Relaxed structures: Ba2Mg3Ag

One point defect at a time was put into Ba2Mg3Ag: Mg vacancy; Ag vacancy. The perfect cell has 24 atoms. Its lattice was held, and the atoms relaxed.

Ba2Mg3Ag (R-3m), relaxed in LDA (VASP):
{"group": "R-3m", "cell": {"a": 6.248, "c": 15.281}, "sites": [["Ag", "3a", 0, 0, 0], ["Ba", "6c", 0, 0, 0.3734], ["Mg", "9d", 0, 0.5, 0.5]]}

A neutral Mg vacancy in Ba2Mg3Ag (R-3m), 24-atom cell, relaxed in r2SCAN (our DFT code):
{"group": "C2/m", "cell": {"a": 13.116, "b": 12.723, "c": 9.136, "beta": 92.43}, "sites": [["Ag", "4h", 0, 0.2483, 0.5], ["Ag", "4i", 0.2218, 0.5, 0.0035], ["Ba", "4i", 0.1223, 0, 0.6282], ["Ba", "4i", 0.1225, 0.5, 0.6288], ["Ba", "8j", 0.1247, 0.24, 0.877], ["Mg", "2b", 0, 0.5, 0], ["Mg", "4f", 0.25, 0.25, 0.5], ["Mg", "8j", 0.1242, 0.3716, 0.2508], ["Mg", "8j", 0.1312, 0.124, 0.257]]}

A neutral Mg vacancy in Ba2Mg3Ag (R-3m), 24-atom cell, relaxed in PBEsol (our DFT code):
{"group": "C2/m", "cell": {"a": 12.717, "b": 12.676, "c": 8.978, "beta": 90.26}, "sites": [["Ag", "4h", 0, 0.2485, 0.5], ["Ag", "4i", 0.2291, 0.5, 0.9943], ["Ba", "4i", 0.1217, 0, 0.6299], ["Ba", "4i", 0.1236, 0.5, 0.6267], ["Ba", "8j", 0.1247, 0.2422, 0.8762], ["Mg", "2b", 0, 0.5, 0], ["Mg", "4f", 0.25, 0.25, 0.5], ["Mg", "8j", 0.1242, 0.3726, 0.2503], ["Mg", "8j", 0.1313, 0.1232, 0.2525]]}

A neutral Ag vacancy in Ba2Mg3Ag (R-3m), 24-atom cell, relaxed in r2SCAN (our DFT code):
{"group": "R-3m", "cell": {"a": 12.723, "c": 16.299}, "sites": [["Ag", "9e", 0, 0.5, 0], ["Ba", "6c", 0, 0, 0.3748], ["Ba", "18h", 0.0033, 0.5016, 0.6267], ["Mg", "18g", 0, 0.2497, 0.5], ["Mg", "18h", 0.0862, 0.1724, 0.1777]]}

A neutral Ag vacancy in Ba2Mg3Ag (R-3m), 24-atom cell, relaxed in PBEsol (our DFT code):
{"group": "R-3m", "cell": {"a": 12.676, "c": 15.6}, "sites": [["Ag", "9e", 0, 0.5, 0], ["Ba", "6c", 0, 0, 0.3756], ["Ba", "18h", 0.0029, 0.5015, 0.6265], ["Mg", "18g", 0, 0.25, 0.5], ["Mg", "18h", 0.0858, 0.1715, 0.1774]]}

A neutral Ag vacancy in Ba2Mg3Ag (R-3m), 24-atom cell, relaxed in LDA (VASP):
{"group": "R-3m", "cell": {"a": 12.495, "c": 15.281}, "sites": [["Ag", "9e", 0, 0.5, 0], ["Ba", "6c", 0, 0, 0.3753], ["Ba", "18h", 0.0049, 0.5024, 0.6269], ["Mg", "18g", 0, 0.2499, 0.5], ["Mg", "18h", 0.0861, 0.1722, 0.1787]]}
